Relaxed structures from a DFT study of interstitial Al in TeO2 (P41212)

They can include metastable forms and reference structures, such as a clean host or a free molecule. Learned potentials proposed many of the starting structures, and made any amorphous part.

A periodic cell (AlO32Te16, charge +3), relaxed in r2SCAN:
49
Lattice="-9.6885 0 0 0 -9.6885 0 -4.8443 -4.8443 7.7035" pbc="T T T"
O -2.879 -1.314 0.441
O -3.081 -6.049 0.481
O -7.968 -1.429 0.488
Al -7.314 -9.449 0.581
O -7.934 -5.962 0.558
O -8.843 -8.717 1.276
O -3.944 -8.573 1.391
O -9.058 -3.663 1.45
O -4.145 -3.62 1.395
Te -2.546 -7.047 1.981
Te -7.508 -2.559 1.953
Te -2.596 -2.38 2.027
O -6.308 -10.049 2.124
Te -7.38 -6.879 2.103
O -11.023 -10.455 2.522
O -11.14 -5.386 2.531
O -6.181 -5.386 2.534
O -3.925 -11.363 3.152
O -3.851 -6.645 3.295
O -8.72 -6.511 3.341
O -8.521 -11.571 3.385
Te -5.096 -9.669 3.608
Te -9.902 -9.915 3.909
Te -9.952 -4.922 3.926
Te -4.918 -4.934 3.903
O -6.614 -8.302 4.231
O -6.517 -3.571 4.281
O -11.396 -8.576 4.36
O -11.606 -3.633 4.441
O -5.732 -10.753 5.023
O -10.439 -6.054 5.338
O -10.416 -11.048 5.399
O -5.53 -5.888 5.405
Te -7.131 -12.124 5.622
Te -11.979 -7.492 5.803
Te -7.174 -7.467 5.823
Te -12.012 -12.222 5.891
O -13.216 -9.115 6.275
O -8.363 -9.076 6.252
O -8.209 -4.198 6.267
O -13.182 -4.404 6.568
O -5.801 -12.628 6.983
O -5.926 -8.008 7.125
O -10.793 -8.01 7.172
O -11.053 -13.094 7.363
Te -5.114 -14.345 7.536
Te -14.4 -9.596 7.643
Te -9.509 -9.591 7.689
Te -9.182 -4.901 7.689

A periodic cell (AlO32Te16, charge +1), relaxed in r2SCAN:
49
Lattice="-9.6885 0 0 0 -9.6885 0 -4.8443 -4.8443 7.7035" pbc="T T T"
Te -9.52 -4.689 0.04
Te -4.595 -9.634 0.167
Te -1.057 -9.187 0.44
O -7.674 -1.321 0.379
O -3.046 -6.101 0.552
O -7.95 -5.936 0.567
O -3.169 -1.22 0.721
O -8.923 -8.616 1.082
O -4.125 -3.666 1.436
O -8.955 -3.506 1.412
O -4.248 -8.402 1.573
Te -7.325 -2.364 1.936
Te -7.339 -6.961 2.022
Te -2.635 -7.066 2.118
Te -2.558 -2.481 2.053
O -6.046 -10.314 2.367
O -10.917 -5.458 2.443
O -10.932 -10.478 2.55
O -6.252 -5.439 2.555
O -8.441 -11.379 3.282
O -3.677 -11.575 3.444
O -8.636 -6.661 3.352
O -3.862 -6.431 3.486
Te -5.013 -9.699 3.81
Te -9.786 -9.879 3.93
Te -9.791 -4.993 3.879
Te -5.041 -4.88 4.001
O -11.331 -3.54 4.186
O -6.513 -8.355 4.267
O -6.764 -3.577 4.344
O -11.395 -8.601 4.406
O -5.696 -10.765 5.185
O -10.276 -11.014 5.345
O -10.402 -6.03 5.317
O -5.656 -5.968 5.396
Te -12.13 -12.262 5.586
Te -7.197 -12.051 5.702
Te -11.944 -7.494 5.824
Te -7.081 -7.368 5.808
O -13.247 -4.213 5.892
O -8.33 -9.101 6.29
O -13.256 -9.042 6.296
O -8.197 -13.779 6.649
O -5.76 -12.542 6.83
O -11.297 -13.143 7.199
O -10.755 -8.058 7.178
O -5.973 -7.948 7.19
Al -12.755 -14.224 7.557
Te -9.475 -9.623 7.683

A periodic cell (AlO32Te16, charge +2, atomic moments summing to 0.7 μB), relaxed in r2SCAN:
49
Lattice="-9.6885 0 0 0 -9.6885 0 -4.8443 -4.8443 7.7035" pbc="T T T"
Te -9.504 -4.673 0.029
Te -4.608 -9.614 0.17
Te -1.054 -9.286 0.415
O -7.671 -1.312 0.371
O -3.105 -6.042 0.562
O -7.942 -5.938 0.594
O -3.176 -1.222 0.703
O -8.991 -8.719 1.052
O -4.17 -3.635 1.426
O -8.966 -3.494 1.409
O -4.256 -8.394 1.578
Te -7.328 -2.357 1.925
Te -2.606 -2.501 2.026
Te -2.626 -7.038 2.08
Te -7.312 -6.933 2.058
O -6.049 -10.333 2.38
O -10.904 -10.431 2.464
O -10.963 -5.491 2.465
O -6.179 -5.474 2.58
O -8.432 -11.41 3.309
O -8.634 -6.638 3.362
O -3.669 -11.571 3.45
O -3.742 -6.516 3.495
Te -5.012 -9.723 3.824
Te -9.774 -9.862 3.887
Te -9.814 -4.981 3.883
Te -5.007 -4.875 4.049
O -11.369 -3.545 4.184
O -11.377 -8.542 4.334
O -6.525 -8.39 4.275
O -6.663 -3.612 4.41
O -5.665 -10.809 5.219
O -10.314 -10.983 5.295
O -10.397 -5.997 5.338
O -5.607 -6.016 5.394
Te -12.129 -12.226 5.575
Te -7.181 -12.052 5.721
Te -11.947 -7.481 5.786
Te -7.109 -7.405 5.806
O -13.31 -4.168 5.912
O -8.338 -9.105 6.274
O -13.234 -9.04 6.285
O -8.186 -13.777 6.661
O -5.844 -12.509 7.005
O -10.744 -8.029 7.137
O -11.28 -13.128 7.177
O -5.988 -7.95 7.197
Al -12.719 -14.211 7.533
Te -9.52 -9.593 7.662

A periodic cell (AlO32Te16, charge +3), relaxed in r2SCAN:
49
Lattice="-9.6885 0 0 0 -9.6885 0 -4.8443 -4.8443 7.7035" pbc="T T T"
O -3.164 -5.983 0.441
O -8.476 -1.234 0.367
O -7.932 -5.912 0.457
O -3.141 -1.149 0.484
O -8.978 -8.363 1.252
O -4.181 -8.4 1.333
O -9.17 -3.707 1.418
O -4.264 -3.597 1.399
Al -9.324 -1.993 1.69
Te -2.546 -7.179 1.779
Te -7.47 -7.139 1.823
Te -2.749 -2.374 1.843
O -10.593 -10.615 2.44
O -11.094 -5.556 2.421
O -6.128 -5.464 2.521
Te -6.629 -2.577 2.533
O -6.013 -10.446 2.583
O -8.292 -11.627 3.134
O -8.624 -6.684 3.245
O -3.688 -11.425 3.336
O -3.72 -6.792 3.27
Te -4.759 -5.216 3.779
Te -9.868 -5.079 3.781
Te -4.876 -9.656 3.964
Te -9.846 -9.628 3.981
O -6.535 -8.492 4.328
O -11.376 -3.654 4.275
O -6.403 -3.314 4.308
O -11.459 -8.607 4.361
O -10.381 -6.174 5.231
O -10.225 -10.914 5.266
O -5.458 -10.759 5.346
O -5.442 -6.117 5.28
Te -11.955 -12.237 5.677
Te -7.217 -11.965 5.846
Te -12.003 -7.396 5.83
Te -7.085 -7.362 5.752
O -13.252 -4.091 6.125
O -13.341 -8.959 6.235
O -8.523 -8.937 6.228
O -8.315 -4 6.212
O -10.848 -12.774 7.118
O -6.057 -12.459 7.189
O -6.068 -7.964 7.21
O -10.909 -7.939 7.235
Te -4.756 -14.267 7.502
Te -9.517 -14.296 7.563
Te -14.444 -9.649 7.631
Te -9.639 -9.565 7.613

A periodic cell (AlO32Te16, charge +3), relaxed in r2SCAN:
49
Lattice="-9.6885 0 0 0 -9.6885 0 -4.8443 -4.8443 7.7035" pbc="T T T"
Te -9.429 -9.614 0.008
O -7.792 -1.112 0.448
O -7.846 -5.984 0.478
O -3.098 -1.095 0.52
O -2.835 -6.307 0.565
O -3.89 -3.938 1.315
O -4.288 -8.502 1.403
O -8.972 -8.424 1.387
O -8.868 -3.494 1.353
Te -2.557 -7.799 1.771
Te -7.363 -2.217 1.936
Te -7.425 -7.095 1.952
Al -2.792 -5.165 1.95
Te -2.455 -2.072 1.986
O -10.79 -5.185 2.346
O -10.964 -10.261 2.513
O -6.201 -10.268 2.503
O -6.183 -5.472 2.522
O -3.325 -6.521 3.031
O -8.596 -11.437 3.305
O -3.776 -11.437 3.274
O -8.641 -6.549 3.294
Te -9.703 -9.792 3.895
Te -5.047 -9.815 3.913
Te -9.703 -4.862 3.868
Te -5.214 -4.855 3.991
O -11.359 -8.449 4.303
O -11.405 -3.588 4.317
O -6.59 -8.515 4.413
O -6.684 -3.668 4.426
O -5.508 -11 5.316
O -5.534 -6.12 5.327
O -10.36 -5.975 5.259
O -10.329 -10.813 5.358
Te -11.946 -7.36 5.695
Te -12.016 -12.279 5.789
Te -7.14 -12.188 5.891
Te -7.128 -7.426 5.852
O -8.403 -9.127 6.238
O -13.297 -4.152 6.204
O -13.165 -8.944 6.251
O -8.488 -4.118 6.3
O -10.734 -7.931 7.135
O -10.894 -12.87 7.197
O -6.065 -12.934 7.23
O -6.012 -7.982 7.249
Te -9.733 -9.567 7.468
Te -9.665 -4.784 7.58
Te -14.259 -9.511 7.694

A periodic cell (AlO32Te16, charge +2, atomic moments summing to 0.7 μB), relaxed in r2SCAN:
49
Lattice="-9.6885 0 0 0 -9.6885 0 -4.8443 -4.8443 7.7035" pbc="T T T"
Te -0.018 -4.522 0.001
Te -9.685 -9.71 0.065
Te -4.776 -9.666 0.21
O -7.994 -1.162 0.448
O -3.132 -5.969 0.463
O -3.153 -1.029 0.51
O -7.972 -5.971 0.664
O -9.033 -8.46 1.271
O -4.307 -8.365 1.448
O -4.153 -3.493 1.399
O -9.126 -3.459 1.451
Te -2.557 -7.097 1.853
Te -7.46 -2.305 1.864
Te -2.556 -2.258 1.945
Te -7.314 -7.214 1.958
O -5.973 -10.372 2.316
O -10.868 -5.605 2.278
O -10.876 -10.375 2.405
O -6.117 -5.607 2.465
O -8.418 -11.359 3.341
O -3.632 -11.398 3.346
O -3.602 -6.525 3.32
O -8.469 -6.911 3.382
Te -9.746 -5.101 3.714
Te -4.938 -9.815 3.804
Te -9.777 -9.725 3.81
Te -4.98 -5.036 3.857
O -10.969 -3.667 4.209
O -6.58 -8.659 4.394
O -11.444 -8.625 4.371
O -6.7 -3.848 4.439
O -5.478 -11.079 5.143
O -10.354 -6.182 5.163
O -5.451 -6.24 5.221
O -10.172 -10.848 5.276
Al -10.33 -12.544 5.608
Te -7.091 -12.216 5.704
Te -11.925 -7.378 5.707
Te -7.15 -7.404 5.679
O -13.537 -4.222 6.204
O -8.936 -13.472 6.33
O -13.322 -8.999 6.338
O -8.417 -8.934 6.27
Te -13.028 -12.009 6.39
O -11.328 -12.658 7.064
O -6.177 -12.905 7.192
O -10.846 -7.877 7.181
O -6.069 -7.843 7.213
Te -9.55 -9.458 7.686

A periodic cell (AlO32Te16, charge +2, atomic moments summing to 0.7 μB), relaxed in r2SCAN:
49
Lattice="-9.6885 0 0 0 -9.6885 0 -4.8443 -4.8443 7.7035" pbc="T T T"
O -8.441 -1.186 0.324
O -7.985 -5.899 0.492
O -3.165 -5.93 0.48
O -3.092 -1.061 0.499
O -9.026 -8.356 1.28
O -4.193 -3.523 1.325
O -4.225 -8.332 1.365
O -9.244 -3.668 1.425
Al -9.084 -1.967 1.74
Te -7.49 -7.14 1.827
Te -2.56 -7.131 1.801
Te -2.646 -2.324 1.812
O -5.899 -10.276 2.346
O -10.461 -10.671 2.443
O -11.029 -5.55 2.396
O -6.094 -5.501 2.478
Te -6.394 -2.513 2.566
O -8.099 -11.535 3.202
O -3.553 -11.299 3.286
O -8.602 -6.652 3.276
O -3.669 -6.693 3.315
Te -4.836 -5.162 3.824
Te -9.864 -5.054 3.801
Te -4.89 -9.638 3.885
Te -9.8 -9.67 4.025
O -6.593 -8.514 4.287
O -11.442 -3.694 4.297
O -11.439 -8.649 4.376
O -6.634 -3.685 4.482
O -5.504 -10.886 5.112
O -10.391 -6.171 5.225
O -10.229 -10.984 5.267
O -5.425 -6.212 5.276
Te -12.001 -12.25 5.686
Te -7.113 -7.369 5.705
Te -7.272 -12.137 5.8
Te -12.004 -7.411 5.811
O -13.374 -4.044 6.115
O -8.556 -8.965 6.179
O -13.35 -8.957 6.269
O -8.462 -4.036 6.29
O -10.961 -12.818 7.163
O -6.111 -12.477 7.217
O -6.131 -7.994 7.176
O -10.894 -7.938 7.203
Te -4.813 -14.266 7.533
Te -14.479 -9.619 7.644
Te -9.619 -9.55 7.632
Te -9.597 -14.329 7.678

A periodic cell (AlO64Te32, charge +3), relaxed in r2SCAN:
97
Lattice="0 9.6885 -7.7035 9.6885 0 -7.7035 -9.6885 0 -7.7035" pbc="T T T"
O -1.327 9.097 -20.665
O 1.09 7.977 -19.838
Te -0.163 9.592 -19.254
Te 4.618 9.55 -19.253
Te -4.791 9.675 -19.019
O -1.711 5.943 -18.705
O -0.68 8.422 -17.87
O 4.064 8.459 -17.829
O -5.389 8.575 -17.629
Te -2.251 7.107 -17.334
Te 2.496 7.113 -17.277
O -3.543 5.467 -16.791
O 1.238 5.463 -16.818
O -5.952 6.604 -15.902
O -1.137 6.577 -15.886
O 3.644 6.64 -15.862
Te -4.737 4.859 -15.5
Te 0.067 4.863 -15.478
Te 4.944 5.061 -15.377
O -7.888 8.445 -15.009
O 1.229 8.499 -14.965
O -3.173 3.607 -14.944
O 1.723 3.719 -14.887
O -3.202 8.461 -14.895
O 6.588 8.538 -14.864
O 0.751 1.217 -14.032
O 0.505 5.944 -13.984
O -4.297 5.982 -13.987
O 5.468 6.172 -13.928
Al 0.397 7.659 -13.693
Te -2.656 2.506 -13.476
Te 2.258 2.551 -13.507
Te -2.844 7.217 -13.536
Te -7.409 7.407 -13.46
Te 7.173 7.472 -13.423
O -1.374 4.126 -12.987
O -6.179 9.055 -12.993
O -6.212 4.171 -12.935
O 3.661 4.175 -12.857
O -0.873 8.678 -12.918
Te 3.129 7.07 -12.81
O 3.72 8.878 -12.677
O 1.425 7.665 -12.241
O 6.094 2.896 -12.078
O -3.786 3.073 -12.089
O 1.109 3.095 -12.118
O -3.786 7.896 -12.081
O 6.066 7.934 -11.955
Te 5.026 4.449 -11.578
Te -5.069 4.715 -11.559
Te -0.199 4.68 -11.631
Te -0.095 9.635 -11.389
O 3.085 1.215 -11.105
O -1.786 5.989 -11.059
O -6.458 1.182 -11.013
O -1.754 1.21 -10.997
O -6.632 6.015 -11.01
O 3.362 6.321 -11.044
O 8.998 3.461 -10.209
O -0.673 3.604 -10.161
O -5.539 3.616 -10.085
O 4.302 3.558 -10.097
O -0.524 8.359 -10.113
Te -2.319 2.451 -9.682
Te 7.425 2.206 -9.626
Te -7.091 2.336 -9.649
Te 2.563 2.294 -9.643
Te -2.287 7.099 -9.625
Te 2.557 7.291 -9.44
O -8.462 0.646 -9.19
O 1.189 0.793 -9.237
O 1.359 5.658 -9.153
O 6.113 0.638 -9.112
O -3.621 0.746 -9.143
O -3.605 5.597 -9.085
O 3.649 1.673 -8.244
O 8.543 1.692 -8.226
O -6.059 1.784 -8.18
O -1.286 2.039 -8.178
O -1.143 6.578 -8.223
Te 0.041 0.271 -7.829
Te 0.199 5.026 -7.754
Te -9.523 0.098 -7.728
Te 4.981 0.095 -7.704
Te -4.74 0.17 -7.724
O 1.798 3.711 -7.251
O -3.156 3.77 -7.157
O 0.627 1.35 -6.387
O 5.432 1.232 -6.271
O -4.092 1.285 -6.346
O 0.7 6.112 -6.311
Te -2.478 2.522 -5.95
Te 2.247 2.544 -5.834
O -1.294 4.171 -5.307
O 1.109 3.014 -4.398
Te -0.134 4.628 -3.897
O -1.714 0.986 -3.356

A periodic cell (AlO64Te32, charge +1), relaxed in r2SCAN:
97
Lattice="0 9.6885 -7.7035 9.6885 0 -7.7035 -9.6885 0 -7.7035" pbc="T T T"
O -1.308 8.906 -20.564
O 1.179 7.935 -19.813
Te -0.127 9.499 -19.222
Te 4.69 9.544 -19.235
O -1.737 6.053 -18.8
O -0.609 8.375 -17.801
O 4.15 8.449 -17.815
Te -2.276 7.11 -17.336
Te 2.496 7.133 -17.278
O -3.504 5.45 -16.843
O 1.222 5.543 -16.793
O -1.176 6.592 -15.898
O 3.655 6.572 -15.895
Te -4.661 4.965 -15.415
Te 0.106 5.014 -15.366
Te -4.553 9.669 -15.308
O -7.707 8.342 -14.969
O -3.095 3.601 -14.853
O -2.99 8.523 -14.892
O 1.756 8.547 -14.868
O 1.714 3.763 -14.811
O 6.462 8.449 -14.733
O 0.691 1.05 -14.296
O -4.133 6.13 -14.042
O 0.606 6.163 -13.96
O 5.437 6.02 -13.945
Te 2.269 2.689 -13.381
Te 6.997 7.216 -13.409
Te -7.334 7.304 -13.428
Te -2.503 7.38 -13.415
Te 2.265 7.414 -13.448
Te -2.676 2.576 -13.325
O -6.105 9.002 -12.96
O -1.257 8.968 -12.999
O 3.592 8.979 -12.956
O 3.541 4.148 -12.916
O -6.197 4.19 -12.865
O -1.319 4.214 -12.938
O 6.012 3.145 -12.097
O -3.684 7.967 -12.075
O 1.058 3.117 -12.026
O 5.925 7.781 -11.971
O 1.171 7.971 -12.021
O -3.845 3.155 -11.903
Te 4.702 4.731 -11.519
Te -0.226 4.766 -11.515
Te -0.177 9.543 -11.529
Te 4.718 9.506 -11.539
Te -5.06 4.698 -11.421
O -6.42 1.319 -11.173
O 3.086 1.206 -11.068
O 3.1 5.999 -11.086
O -1.705 1.113 -10.952
O -1.859 5.985 -11.035
O -6.698 6.051 -11.018
O 8.904 3.669 -10.274
O -0.771 8.357 -10.215
O -0.725 3.617 -10.098
O 4.181 3.6 -10.126
O 4.079 8.477 -10.1
O -5.644 3.666 -9.946
Te -7.315 2.179 -9.763
Te 7.389 2.397 -9.777
Te -2.267 2.291 -9.591
Te 2.56 2.285 -9.614
Te -2.304 7.136 -9.595
Te 2.55 7.073 -9.63
O -3.653 0.712 -9.062
O 1.302 0.699 -9.09
O -3.632 5.506 -9.088
O 1.291 5.463 -9.126
O 6.349 0.681 -8.808
O 8.781 1.925 -8.601
O 3.775 1.775 -8.259
O 3.759 6.506 -8.301
O -1.158 1.76 -8.169
O -1.169 6.537 -8.227
O -6.517 1.392 -8.12
Al -7.961 0.273 -7.801
Te 0.163 0.153 -7.673
Te -4.788 4.94 -7.735
Te 0.162 4.968 -7.7
Te 4.953 0.178 -7.635
Te 8.555 0.426 -7.279
O -3.152 3.649 -7.225
O 1.768 3.696 -7.177
O -4.153 1.232 -6.256
O 0.679 1.27 -6.266
O 0.726 6.12 -6.305
O 5.423 1.26 -6.149
Te -2.558 2.572 -5.804
Te 2.311 2.59 -5.749
O -1.259 4.243 -5.361
O 1.113 3.078 -4.357
Te -0.139 4.765 -3.943
O -1.859 1.171 -3.434
O 1.306 0.511 -1.788

A periodic cell (AlO64Te32, charge +2, atomic moments summing to 0.7 μB), relaxed in r2SCAN:
97
Lattice="0 9.6885 -7.7035 9.6885 0 -7.7035 -9.6885 0 -7.7035" pbc="T T T"
O -1.25 8.976 -20.664
O 1.199 7.947 -19.828
Te -0.089 9.527 -19.257
Te 4.701 9.54 -19.25
O -1.744 6.011 -18.79
O -0.627 8.393 -17.872
O 4.153 8.455 -17.821
Te -2.269 7.108 -17.346
Te 2.541 7.12 -17.28
O -3.536 5.48 -16.847
O 1.274 5.518 -16.789
O -1.029 1.975 -16.107
O -1.141 6.588 -15.933
O 3.701 6.571 -15.898
Te -4.694 5.004 -15.408
Te 0.128 5.016 -15.376
Te -4.507 9.672 -15.324
O -7.7 8.359 -14.996
O -2.953 8.539 -14.884
O 1.77 8.542 -14.88
O -3.117 3.68 -14.844
O 1.728 3.738 -14.795
O 6.47 8.434 -14.756
O 0.634 0.943 -14.325
O -4.16 6.177 -14.044
O 0.617 6.158 -13.962
O 5.45 6.016 -13.939
Te -7.324 7.315 -13.455
Te 2.275 7.414 -13.455
Te -2.647 2.615 -13.378
Te 6.986 7.204 -13.427
Te -2.504 7.378 -13.407
Te 2.344 2.735 -13.345
O -6.092 9.02 -12.983
O -1.27 8.958 -12.952
O 3.607 8.979 -12.969
O -6.136 4.154 -12.876
O -1.311 4.167 -12.917
O 3.587 4.168 -12.91
O 6.033 3.139 -12.076
O -3.69 7.949 -12.065
O 1.101 3.123 -12.01
O 5.964 7.811 -11.973
O 1.179 7.964 -12.022
O -3.736 3.097 -11.929
Te 4.74 4.747 -11.475
Te -0.203 4.757 -11.505
Te -0.157 9.534 -11.515
Te 4.712 9.522 -11.541
Te -5.037 4.701 -11.437
O -6.467 1.286 -11.174
O 3.105 1.219 -11.072
O 3.124 5.991 -11.075
O -1.683 1.156 -11.029
O -6.626 6.025 -11.018
O -1.819 6 -11.042
O 8.939 3.626 -10.221
O -0.738 8.377 -10.159
O -0.699 3.621 -10.088
O 4.197 3.6 -10.112
O 4.083 8.475 -10.111
O -5.572 3.618 -9.987
Te -7.305 2.217 -9.775
Te 7.362 2.394 -9.741
Te -2.248 2.284 -9.62
Te 2.555 2.281 -9.613
Te -2.297 7.135 -9.601
Te 2.548 7.086 -9.643
O -3.605 0.69 -9.093
O 1.316 0.684 -9.107
O -3.598 5.492 -9.096
O 1.281 5.476 -9.133
O 6.321 0.681 -8.836
O 3.765 1.774 -8.251
O 3.738 6.539 -8.288
O -1.137 1.741 -8.201
O -1.175 6.569 -8.204
O -6.477 1.415 -8.146
Al -7.882 0.308 -7.804
Te 0.171 0.149 -7.688
Te -4.749 4.929 -7.74
Te 0.168 4.978 -7.694
Te 4.936 0.192 -7.64
Te 8.6 0.315 -7.306
O -3.116 3.668 -7.211
O 1.764 3.709 -7.161
O -4.133 1.256 -6.283
O 0.683 1.271 -6.28
O 0.733 6.144 -6.312
O 5.454 1.266 -6.173
Te -2.539 2.579 -5.792
Te 2.303 2.572 -5.753
O -1.239 4.23 -5.335
O 1.141 3.071 -4.34
Te -0.14 4.746 -3.901
O -1.821 1.165 -3.355
O 1.246 0.595 -1.741

A periodic cell (AlO64Te32, charge +3), relaxed in r2SCAN:
97
Lattice="0 9.6885 -7.7035 9.6885 0 -7.7035 -9.6885 0 -7.7035" pbc="T T T"
O -1.202 9.179 -20.682
O 1.17 7.985 -19.783
Te 4.708 9.539 -19.227
Te -0.048 9.61 -19.188
O -1.755 6.022 -18.796
O -0.632 8.418 -17.868
O 4.183 8.424 -17.802
Te -2.268 7.117 -17.337
Te 2.581 7.137 -17.348
O 1.345 5.526 -16.795
O -3.617 5.55 -16.846
O -1.131 6.558 -15.953
O 3.788 6.544 -15.913
O -5.999 6.659 -15.896
Te -4.774 9.684 -15.548
Te -4.691 4.984 -15.394
Te 0.194 4.99 -15.393
O -3.106 3.723 -14.904
O 1.821 3.712 -14.89
O -3.101 8.548 -14.879
O 1.851 8.499 -14.916
O -7.889 8.585 -14.923
O 6.641 8.601 -14.907
O 5.819 5.718 -14.085
O 0.7 1.321 -14.032
O -4.184 6.12 -13.986
O 0.704 6.131 -13.988
Te -2.571 2.594 -13.484
Te 2.282 2.561 -13.463
Te -2.59 7.377 -13.475
Te -7.356 7.462 -13.485
Al 6.919 4.502 -13.448
Te 2.308 7.404 -13.446
Te 7.311 7.688 -13.43
O -1.285 4.183 -12.955
O -6.104 9.068 -12.956
O -6.112 4.152 -12.93
O 3.541 4.196 -12.884
O -1.26 8.97 -12.948
O 3.545 9.034 -12.935
O 6.382 3.131 -12.406
O 1.134 3.061 -12.057
O -3.695 7.934 -12.054
O 1.153 7.911 -12.051
O 6.016 8.021 -12.109
O -3.684 3.107 -12.038
Te -4.943 4.709 -11.57
Te -0.115 9.518 -11.551
Te 4.685 9.611 -11.557
Te -0.145 4.686 -11.544
Te 9.676 4.81 -11.523
Te 4.5 4.821 -11.409
O -1.698 1.147 -11.051
O -6.581 1.253 -11.075
O -6.573 6.052 -11.055
O 3.124 1.153 -11.01
O -1.696 6.015 -11.036
O 3.076 6.073 -11.001
O 9.039 3.635 -10.208
O -0.667 3.554 -10.105
O 4.128 3.574 -10.082
O -5.507 3.697 -10.057
O -0.651 8.425 -10.103
O 4.152 8.485 -10.124
Te 7.448 2.308 -9.692
Te 2.517 2.235 -9.595
Te -7.152 2.268 -9.603
Te -2.231 2.263 -9.638
Te -2.223 7.138 -9.619
Te 2.511 7.206 -9.528
O -3.614 0.617 -9.156
O -8.399 0.674 -9.169
O -3.532 5.426 -9.175
O 1.281 0.595 -9.149
O 6.1 0.766 -9.127
O 1.318 5.568 -9.128
O 8.576 1.783 -8.28
O -1.184 1.559 -8.225
O -6.002 1.672 -8.231
O 3.649 1.74 -8.17
O -1.143 6.585 -8.183
Te -4.831 4.94 -7.949
Te 0.216 0.023 -7.692
Te -9.521 0.184 -7.725
Te 4.988 0.211 -7.713
Te 0.224 5.009 -7.687
O 1.796 3.701 -7.207
O -2.758 3.373 -7.147
O -4.246 1.18 -6.36
O 0.694 1.222 -6.321
O 5.504 1.313 -6.273
O 0.779 6.179 -6.326
Te -2.515 1.869 -5.967
Te 2.287 2.581 -5.771
O -1.077 4.487 -5.362
O 1.09 3.156 -4.424
O -1.74 1.133 -3.385

A periodic cell (AlO64Te32, charge +3), relaxed in r2SCAN:
97
Lattice="0 9.6885 -7.7035 9.6885 0 -7.7035 -9.6885 0 -7.7035" pbc="T T T"
O -1.296 9.083 -20.664
O 1.177 7.881 -19.798
Te -0.102 9.583 -19.292
O -1.696 6.073 -18.794
O 3.966 8.533 -18.171
O -0.653 8.501 -17.853
Te 2.544 7.132 -17.34
Te -2.22 7.155 -17.348
O -3.508 5.51 -16.849
O 1.319 5.529 -16.774
O -1.078 6.613 -15.954
O 3.806 6.705 -16.005
O -5.917 6.592 -15.916
Te -4.639 4.98 -15.426
Te 0.136 5.046 -15.386
Te 5.008 5.057 -15.377
Te -4.312 9.651 -15.424
O -2.803 8.477 -14.989
O -3.068 3.67 -14.904
O -7.885 8.276 -14.94
O 6.612 8.543 -14.902
O 1.728 8.566 -14.88
O 1.784 3.796 -14.829
O 0.816 0.959 -14.154
O -4.088 6.109 -14.023
O 5.53 6.167 -13.959
O 0.62 6.16 -13.94
Te -7.439 7.174 -13.451
Te 7.136 7.446 -13.46
Te -2.581 2.602 -13.429
Te -2.54 7.385 -13.407
Te 2.244 7.468 -13.441
Te 2.371 2.903 -13.296
O -6.307 9.394 -13.296
O -6.168 4.161 -12.906
O -1.39 4.269 -12.875
O 3.611 4.349 -12.919
O -1.311 9.015 -12.891
O 3.545 9.036 -12.94
O -3.899 8.092 -12.337
O 5.984 3.142 -12.096
O 5.994 7.981 -12.052
O -3.761 3.049 -12.033
O 1.08 3.307 -12.018
O 1.114 7.991 -12.011
Te 4.57 0.033 -11.768
Te 4.717 9.541 -11.557
Te -5.059 4.64 -11.482
Te 9.557 4.737 -11.531
Te 4.799 4.827 -11.462
Te -0.229 4.896 -11.54
Te -0.153 9.594 -11.543
O -1.55 1.327 -11.074
O 3.043 1.375 -11.127
O -1.832 6.224 -11.073
O -6.648 1.123 -10.965
O -6.629 5.934 -11.008
O 3.172 6.046 -11.034
O 4.23 3.666 -10.115
O 8.946 3.656 -10.116
O -0.722 3.818 -10.061
O 4.225 8.438 -10.105
O -5.592 3.488 -10.014
O -0.76 8.64 -10.014
Te 7.333 2.361 -9.711
Te -7.159 2.264 -9.597
Te -2.184 2.37 -9.632
Te 2.575 2.361 -9.579
Te 2.631 7.151 -9.603
Te -2.368 7.17 -9.528
O -3.416 0.673 -9.189
O 1.36 0.736 -9.091
O 6.198 0.692 -9.12
O -3.517 5.518 -9.096
O 1.337 5.519 -9.079
O -8.391 0.429 -8.86
O 8.593 1.806 -8.316
O 3.781 1.804 -8.247
O -1.044 1.866 -8.224
O -1.123 6.628 -8.225
O -6.245 1.451 -8.061
Te 9.401 0.118 -7.849
Te 0.179 0.188 -7.722
Te 5.012 0.195 -7.734
Te 0.16 4.951 -7.749
O 1.717 3.645 -7.174
O -3.112 3.73 -7.185
Al -7.323 0.288 -7.12
O -3.966 1.194 -6.352
O 5.55 1.256 -6.282
O 0.731 6.04 -6.258
O 0.656 1.254 -6.234
Te -2.49 2.655 -5.765
Te 2.232 2.531 -5.734
O -1.258 4.264 -5.264
O 1.121 3.071 -4.308
O -1.776 1.292 -3.419

A periodic cell (AlO32Te16, charge +1), relaxed in r2SCAN:
49
Lattice="-9.6885 0 0 0 -9.6885 0 -4.8443 -4.8443 7.7035" pbc="T T T"
Te -4.799 -9.427 0.034
O -8.443 -1.121 0.331
O -8.011 -5.886 0.494
O -3.138 -5.802 0.498
O -3.027 -0.871 0.593
O -4.218 -3.342 1.17
O -9.037 -8.329 1.33
O -4.339 -8.198 1.378
O -9.269 -3.644 1.381
Te -7.475 -7.1 1.839
Te -2.614 -7.055 1.825
Te -2.58 -2.251 1.779
Al -8.958 -1.979 1.757
O -5.797 -10.329 2.317
Te -6.318 -2.561 2.332
O -10.39 -10.738 2.447
O -10.926 -5.551 2.351
O -6.148 -5.448 2.488
O -8.015 -11.688 3.246
O -3.439 -11.274 3.309
O -8.553 -6.634 3.322
O -3.616 -6.529 3.318
Te -9.859 -5.036 3.81
Te -4.841 -9.71 3.902
Te -4.995 -4.971 3.912
Te -9.774 -9.704 4.069
O -11.435 -8.678 4.295
O -6.602 -8.641 4.306
O -11.472 -3.74 4.324
O -6.587 -4.129 4.91
O -5.404 -11.009 5.103
O -5.362 -6.377 5.191
O -10.408 -6.192 5.19
O -10.269 -11.021 5.282
Te -7.046 -7.359 5.628
Te -12.052 -12.268 5.682
Te -12.034 -7.417 5.704
Te -7.179 -12.229 5.753
O -8.62 -9.03 6.088
O -13.475 -4.013 6.125
O -13.414 -8.963 6.227
O -8.618 -13.576 6.333
O -10.933 -8.02 7.049
O -11.098 -12.854 7.209
O -6.196 -8.008 7.172
O -6.13 -12.428 7.286
Te -4.853 -14.237 7.601
Te -4.825 -9.616 7.637
Te -9.612 -9.544 7.608
